Crystal record: NdFe2Co2Ge2 (Pnnm)

The starting structure is that of TmFe4Ge2 (Pnnm), with Tm replaced by Nd, and the Fe on one of its sites replaced by Co.

Method
VASP relaxed the atoms and the lattice in PBE, with PBE PAW potentials (Fe_pv, Co, Ge_d, Nd_3), a 520 eV cutoff, Gaussian smearing of 0.1 eV and 4×4×7 k-points along the computed cell's own vectors. The spins are collinear and spin–orbit coupling is left out, so no moment has an orbital part. An atom's moment is the part within a sphere round it, so the atoms' moments needn't add up to the cell's. In a test, such moments on V to Ni lay typically 0.2 to 0.4 μB from measured ordered moments. In a test, a search of spin orders like the one below ended with antiparallel spins for three in four known antiferromagnets, and with parallel ones for seven in eight ferromagnets.

Computing times, on virtual CPUs of a shared Intel Xeon server
Method | k-points | Work | Runs | Total CPU time
PBE (VASP) | 4×4×7 | 1 cell of 14 atoms, relaxed | 6 | 10 h
A total includes any relaxation, mostly from another method's geometry, and further runs for band edges, spin states, other properties or references, whose cells and meshes can differ.

The 4f electrons of Nd are frozen in the core, as in Nd³⁺, so no computed moment includes theirs. By Hund's rules the free ion has 3.27 μB, from spin and orbit together, and a crystal's field can lower that. The PBE formation energy is against the pure elements, each relaxed by the same method, and has no fitted corrections. In a test on known compounds, such values lay typically 0.05 eV per atom from measured enthalpies, and over 0.18 in one case of ten. It doesn't show whether the crystal is stable against other compounds.

Structure
The crystal is orthorhombic, Pnnm (No. 58), with a = 6.740 Å, b = 7.808 Å, c = 4.027 Å. These and the sites are of the conventional cell, and the computed one has 14 atoms.

Element | Site | Position | Spin moment in PBE, without the 4f electrons of Nd (μB)
Fe | 4g | 0.3626, 0.1086, 0 | 2.45
Co | 4g | 0.0650, 0.3454, 0 | 1.12
Ge | 4g | 0.7557, 0.1914, 0 | −0.06
Nd | 2b | 0, 0, 1/2 | −0.07

Results
Property | Method and value
Net spin moment of the 14-atom cell, without the 4f electrons of Nd | PBE gives 13.61 μB
Formation energy | PBE gives −0.314 eV/atom
Volume | PBE gives 15.14 Å³ per atom

In PBE the state given has parallel spins, and no gap or one of under 0.1 eV. Its spins started with sizes of 3 μB on Fe and 2.5 μB on Co. The crystal was first relaxed from a start with parallel spins, and two other patterns of signs were then tried at that geometry. The first state is the one given. The nearest other had antiparallel spins that cancel, and lay 25 meV per atom of Co or Fe above it. An order that wasn't tried may lie lower. The relaxation kept the symmetry of the atoms and their starting spins. Any distortions of under 0.02 Å were then averaged out.